Computed properties of SrTiN2 (I-42d)

SrTiN2 was built from BaTiN2 (I-42d) by replacing Ba by Sr.

How was it computed?
Structure relaxed by r2SCAN in our DFT code. Also run on that structure: the hybrid HSE06 (VASP). Relaxed separately: PBEsol (our DFT code).

Computing times, on virtual CPUs of a shared AMD EPYC server
Method | k-points | One run
r2SCAN (our DFT code) | 6×6×6 | 30 s on 1 CPU
PBEsol (our DFT code) | 6×6×6 | 21 s on 1 CPU
r2SCAN+D3(BJ)-ATM (our DFT code) | 6×6×6 | 16 s on 1 CPU
r2SCAN-L (VASP) | 6×6×6 | not given
HISS (our DFT code) | 3×3×3 | 34 s on 1 CPU
HSE06 (VASP) | 3×3×3 | not given
PBEsol+DMFT (w2dynamics) | 8×8×8 | not given
One run is the wall time to compute the 8-atom cell from scratch, at fixed geometry with those k-points, plus any analysis of its bands, orbitals and charges, which differs between methods. DMFT's k-points and times are for primitive cells, which can have fewer atoms, and one run covers its bands and all the iterations of its loop.

What does the calculation predict?
Property | Method and value
Band gap (eV) | r2SCAN gives 2.90, HSE06 gives 3.63, PBEsol gives 2.48
Formation energy (eV/atom) | r2SCAN gives −1.503, PBEsol gives −1.368
Volume per atom (Å³) | r2SCAN gives 15.57, PBEsol gives 15.24
Mean static permittivity | r2SCAN gives 17.2, PBEsol gives 17.9
Harmonic-mean electron mass (m_e) | PBEsol gives 1.437

In r2SCAN the gap is direct; the valence edge is mainly N p; the conduction edge is mainly Ti d. Dynamical mean-field theory (PBEsol+DMFT in w2dynamics; U = 4.6 eV and J = 0.57 eV on Ti d; a static U of 6 eV on N p) describes the paramagnet at 600 K. Such results depend on U and J, and a gap is typically 0.6 eV off. The paramagnet is an insulator, whose states are 6% Ti d just below the gap and 75% just above. It has a gap of about 3.3 eV and no large unscreened d moment.

What has been measured?
A sample of this composition has been made, with a cell that fits P4/nmm (Gregory et al., 1998).

What is known of its stability?
At 0 K, r2SCAN finds no imaginary vibration at the zone centre, though PBEsol finds almost no stiffness against one strain.

Where are the atoms?
The crystal is tetragonal (I-42d). Its primitive cell in fractional coordinates:
a, b, c = 5.604, 5.604, 5.604 Å; α, β, γ = 119.93°, 119.93°, 90.13°
N 0.5299 0.625 0.4049
N 0.375 0.7799 0.9049
N 0.2201 0.125 0.5951
N 0.875 0.4701 0.0951
Ti 0.25 0.75 0.5
Ti 0.5 0.5 0
Sr 0.75 0.25 0.5
Sr 0 0 0

Sr has 4 N at 2.59 Å; Ti has 4 N at 1.92 Å.